Relaxed structures: AlIn3P4

One point defect at a time was put into AlIn3P4: In-on-P antisite; P-on-In antisite; Li interstitial. The perfect cell has 32 atoms. Its lattice was held, and the atoms relaxed.

A neutral In-on-P antisite in AlIn3P4 (P-43m), 32-atom cell, spin-polarized, relaxed in PBE:
{"group": "R3m", "cell": {"a": 16.516, "c": 10.114}, "sites": [["Al", "3a", 0, 0, 0.0302], ["Al", "9b", 0.1673, 0.3346, 0.3315], ["In", "3a", 0, 0, 0.7759], ["In", "9b", 0.0869, 0.1739, 0.6545], ["In", "9b", 0.1694, 0.0847, 0.3368], ["In", "18c", 0.0008, 0.2496, 0.9991], ["P", "9b", 0.0011, 0.5005, 0.7624], ["P", "9b", 0.0881, 0.1762, 0.4047], ["P", "9b", 0.1624, 0.0812, 0.0861], ["P", "18c", 0.0861, 0.4118, 0.4119]]}

A neutral Li interstitial in AlIn3P4 (P-43m), 32-atom cell, relaxed in PBE:
{"group": "I-42m", "cell": {"a": 11.678, "c": 11.678}, "sites": [["Al", "4d", 0, 0.5, 0.25], ["Al", "4e", 0, 0, 0.2464], ["In", "8f", 0, 0.2493, 0], ["In", "8g", 0, 0.2564, 0.5], ["In", "8i", 0.2485, 0.2485, 0.2509], ["Li", "2b", 0, 0, 0.5], ["P", "8i", 0.1191, 0.1191, 0.6309], ["P", "8i", 0.1192, 0.1192, 0.1301], ["P", "16j", 0.1175, 0.3797, 0.8682]]}
